Relaxed structures: HfRhGe

In HfRhGe, one Ge atom in 9 (next to 3 Hf and 6 Rh) was replaced by Zn or Ga. All runs used one cell of 27 atoms, in which the atoms and the lattice relaxed.

HfRhGe (P31m), relaxed in r2SCAN:
{"group": "P31m", "cell": {"a": 6.57, "c": 3.924}, "sites": [["Ge", "1a", 0, 0, 0.9962], ["Ge", "2b", "1/3", "2/3", 0.5031], ["Hf", "3c", 0, 0.5737, 0.003], ["Rh", "3c", 0, 0.2479, 0.4962]]}

HfRhGe (P31m), relaxed in PBEsol:
{"group": "P31m", "cell": {"a": 6.542, "c": 3.894}, "sites": [["Ge", "1a", 0, 0, 0.9969], ["Ge", "2b", "1/3", "2/3", 0.5025], ["Hf", "3c", 0, 0.5753, 0.0021], ["Rh", "3c", 0, 0.2471, 0.4972]]}

HfRhGe (P31m), relaxed in r2SCAN+SOC:
{"group": "P31m", "cell": {"a": 6.567, "c": 3.924}, "sites": [["Ge", "1a", 0, 0, 0.9963], ["Ge", "2b", "1/3", "2/3", 0.5031], ["Hf", "3c", 0, 0.5737, 0.0029], ["Rh", "3c", 0, 0.248, 0.4962]]}

HfRhGe (P31m), relaxed in HSE06:
{"group": "P31m", "cell": {"a": 6.539, "c": 3.946}, "sites": [["Ge", "1a", 0, 0, 0.0027], ["Ge", "2b", "1/3", "2/3", 0.4977], ["Hf", "3c", 0, 0.428, 0.9978], ["Rh", "3c", 0, 0.753, 0.5028]]}

Zn substituting for Ge (next to 3 Hf and 6 Rh) in HfRhGe (P31m), 1 in 9, relaxed in r2SCAN:
{"group": "R3m", "cell": {"a": 11.402, "c": 11.706}, "sites": [["Ge", "3a", 0, 0, 0.3348], ["Ge", "3a", 0, 0, 0.6668], ["Ge", "18c", 0.0001, 0.3336, 0.8322], ["Hf", "9b", 0.0476, 0.5238, 0.3323], ["Hf", "9b", 0.0499, 0.5249, 0.999], ["Hf", "9b", 0.056, 0.528, 0.6655], ["Rh", "9b", 0.1645, 0.0823, 0.8324], ["Rh", "9b", 0.1655, 0.0828, 0.171], ["Rh", "9b", 0.1656, 0.0828, 0.5006], ["Zn", "3a", 0, 0, 0.0023]]}

Zn substituting for Ge (next to 3 Hf and 6 Rh) in HfRhGe (P31m), 1 in 9, relaxed in PBEsol:
{"group": "R3m", "cell": {"a": 11.343, "c": 11.636}, "sites": [["Ge", "3a", 0, 0, 0.3346], ["Ge", "3a", 0, 0, 0.6666], ["Ge", "18c", 0.0004, 0.3334, 0.1658], ["Hf", "9b", 0.0482, 0.5241, 0.3328], ["Hf", "9b", 0.0504, 0.5252, 0.9992], ["Hf", "9b", 0.0566, 0.5283, 0.6655], ["Rh", "9b", 0.1643, 0.0822, 0.8322], ["Rh", "9b", 0.1651, 0.0826, 0.5003], ["Rh", "9b", 0.1653, 0.0826, 0.1707], ["Zn", "3a", 0, 0, 0.002]]}

Zn substituting for Ge (next to 3 Hf and 6 Rh) in HfRhGe (P31m), 1 in 9, relaxed in r2SCAN+SOC:
{"group": "R3m", "cell": {"a": 11.395, "c": 11.704}, "sites": [["Ge", "3a", 0, 0, 0.3349], ["Ge", "3a", 0, 0, 0.667], ["Ge", "18c", 0.0001, 0.3338, 0.8322], ["Hf", "9b", 0.0475, 0.5238, 0.3324], ["Hf", "9b", 0.0499, 0.525, 0.9991], ["Hf", "9b", 0.056, 0.528, 0.6653], ["Rh", "9b", 0.1648, 0.0824, 0.8324], ["Rh", "9b", 0.1655, 0.0827, 0.171], ["Rh", "9b", 0.1656, 0.0828, 0.5009], ["Zn", "3a", 0, 0, 0.0022]]}

Zn substituting for Ge (next to 3 Hf and 6 Rh) in HfRhGe (P31m), 1 in 9, relaxed in HSE06:
{"group": "R3m", "cell": {"a": 11.362, "c": 11.762}, "sites": [["Ge", "3a", 0, 0, 0.336], ["Ge", "3a", 0, 0, 0.6679], ["Ge", "18c", 0.0002, 0.3339, 0.8314], ["Hf", "9b", 0.0462, 0.5231, 0.3315], ["Hf", "9b", 0.049, 0.5245, 0.9984], ["Hf", "9b", 0.054, 0.527, 0.6644], ["Rh", "9b", 0.1644, 0.0822, 0.8323], ["Rh", "9b", 0.1649, 0.0825, 0.5019], ["Rh", "9b", 0.1654, 0.0827, 0.1729], ["Zn", "3a", 0, 0, 0.0033]]}

Ga substituting for Ge (next to 3 Hf and 6 Rh) in HfRhGe (P31m), 1 in 9, relaxed in r2SCAN:
{"group": "R3m", "cell": {"a": 11.408, "c": 11.713}, "sites": [["Ga", "3a", 0, 0, 0.0003], ["Ge", "3a", 0, 0, 0.3336], ["Ge", "3a", 0, 0, 0.6669], ["Ge", "18c", 0.0001, 0.3331, 0.4998], ["Hf", "9b", 0.0484, 0.5242, 0.3335], ["Hf", "9b", 0.05, 0.525, 0.9995], ["Hf", "9b", 0.0507, 0.5254, 0.6663], ["Rh", "9b", 0.1652, 0.0826, 0.8325], ["Rh", "9b", 0.1654, 0.0827, 0.1681], ["Rh", "9b", 0.1654, 0.0827, 0.5002]]}

Ga substituting for Ge (next to 3 Hf and 6 Rh) in HfRhGe (P31m), 1 in 9, relaxed in PBEsol:
{"group": "R3m", "cell": {"a": 11.349, "c": 11.646}, "sites": [["Ga", "3a", 0, 0, 0.0002], ["Ge", "3a", 0, 0, 0.3336], ["Ge", "3a", 0, 0, 0.6666], ["Ge", "18c", 0.0001, 0.3336, 0.1665], ["Hf", "9b", 0.0491, 0.5245, 0.3335], ["Hf", "9b", 0.0505, 0.5253, 0.9996], ["Hf", "9b", 0.0513, 0.5257, 0.6665], ["Rh", "9b", 0.1646, 0.0823, 0.8323], ["Rh", "9b", 0.165, 0.0825, 0.1681], ["Rh", "9b", 0.165, 0.0825, 0.5001]]}

Ga substituting for Ge (next to 3 Hf and 6 Rh) in HfRhGe (P31m), 1 in 9, relaxed in r2SCAN+SOC:
{"group": "R3m", "cell": {"a": 11.401, "c": 11.719}, "sites": [["Ga", "3a", 0, 0, 0.0003], ["Ge", "3a", 0, 0, 0.3337], ["Ge", "3a", 0, 0, 0.6667], ["Ge", "18c", 0.0002, 0.3334, 0.4998], ["Hf", "9b", 0.0482, 0.5241, 0.3333], ["Hf", "9b", 0.0497, 0.5249, 0.9994], ["Hf", "9b", 0.0507, 0.5254, 0.6666], ["Rh", "9b", 0.1651, 0.0825, 0.8324], ["Rh", "9b", 0.1654, 0.0827, 0.1683], ["Rh", "9b", 0.1656, 0.0828, 0.5001]]}

Ga substituting for Ge (next to 3 Hf and 6 Rh) in HfRhGe (P31m), 1 in 9, relaxed in HSE06:
{"group": "R3m", "cell": {"a": 11.338, "c": 11.816}, "sites": [["Ga", "3a", 0, 0, 0.0001], ["Ge", "3a", 0, 0, 0.3336], ["Ge", "3a", 0, 0, 0.6668], ["Ge", "18c", 0.0003, 0.3336, 0.1665], ["Hf", "9b", 0.0461, 0.5231, 0.3337], ["Hf", "9b", 0.0481, 0.524, 0.9997], ["Hf", "9b", 0.0486, 0.5243, 0.6662], ["Rh", "9b", 0.1645, 0.0822, 0.5003], ["Rh", "9b", 0.1646, 0.0823, 0.8318], ["Rh", "9b", 0.1648, 0.0824, 0.1685]]}
